Relaxed structures: PbS

Films of PbS with (110) faces were cut to different thicknesses. Each has the bulk's composition, and bare surfaces. The in-plane lattice was held at the bulk's, and all atoms relaxed.

The (110) surface of PbS (Fm-3m), 12.5 Å film, relaxed in PBEsol (GPAW):
12
Lattice="4.1674 0 0 0 5.8935 0 0 0 23.4308" pbc="T T F"
Pb 2.084 2.947 6.485
S 2.084 0 6.613
S 0 2.947 8.256
Pb 0 0 8.4
Pb 2.084 2.947 10.729
S 2.084 0 10.868
S 0 2.947 12.563
Pb 0 0 12.702
Pb 2.084 2.947 15.031
S 2.084 0 15.175
S 0 2.947 16.818
Pb 0 0 16.946
